Relaxed structures: TiMoSi2

Films of TiMoSi2 with (100) faces were cut to different thicknesses. Each has the bulk's composition, and bare surfaces. Indices refer to the conventional cell of the ordered crystal (Pmn21). The in-plane lattice was held at the bulk's, and all atoms relaxed.

TiMoSi2 (Pmn21), relaxed in r2SCAN (VASP):
{"group": "Pmn2_1", "cell": {"a": 3.941, "b": 6.053, "c": 4.837}, "sites": [["Mo", "2a", 0, 0.5731, 0.1417], ["Si", "2a", 0, 0.2214, 0.8527], ["Si", "2a", 0, 0.6929, 0.6473], ["Ti", "2a", 0, 0.0706, 0.3583]]}

The (100) surface of TiMoSi2 (Pmn21), 3.9 Å film, relaxed in r2SCAN (VASP):
8
Lattice="6.0512 0 0 0 4.8373 0 0 0 14.9666" pbc="T T F"
Si 1.846 0.541 6.342
Si 4.721 1.895 6.438
Ti 5.508 4.273 6.726
Mo 2.478 2.965 6.781
Mo 3.573 0.547 8.186
Ti 0.543 1.855 8.24
Si 1.331 4.314 8.529
Si 4.205 2.959 8.624

The (100) surface of TiMoSi2 (Pmn21), 5.9 Å film, relaxed in r2SCAN (VASP):
12
Lattice="6.0512 0 0 0 4.8373 0 0 0 16.9333" pbc="T T F"
Si 1.916 0.669 6.402
Si 4.658 1.744 6.419
Ti 5.539 4.211 6.717
Mo 2.521 3.033 6.87
Mo 3.571 0.53 8.467
Ti 0.572 1.888 8.467
Si 4.334 2.946 8.467
Si 1.241 4.344 8.467
Mo 2.521 3.033 10.063
Ti 5.539 4.211 10.217
Si 1.916 0.669 10.531
Si 4.658 1.744 10.514

The (100) surface of TiMoSi2 (Pmn21), 7.9 Å film, relaxed in r2SCAN (VASP):
16
Lattice="6.0512 0 0 0 4.8373 0 0 0 18.8999" pbc="T T F"
Si 2.037 0.636 6.477
Si 4.588 1.677 6.5
Ti 5.615 4.177 6.645
Mo 2.498 3.033 6.948
Ti 0.501 1.826 8.441
Si 4.335 3.098 8.483
Si 1.181 4.28 8.509
Mo 3.508 0.621 8.669
Mo 2.543 3.04 10.231
Si 1.716 0.679 10.417
Si 4.87 1.861 10.391
Ti 5.55 4.245 10.459
Mo 3.553 0.615 11.951
Ti 0.436 1.759 12.255
Si 4.014 3.055 12.423
Si 1.463 4.096 12.4
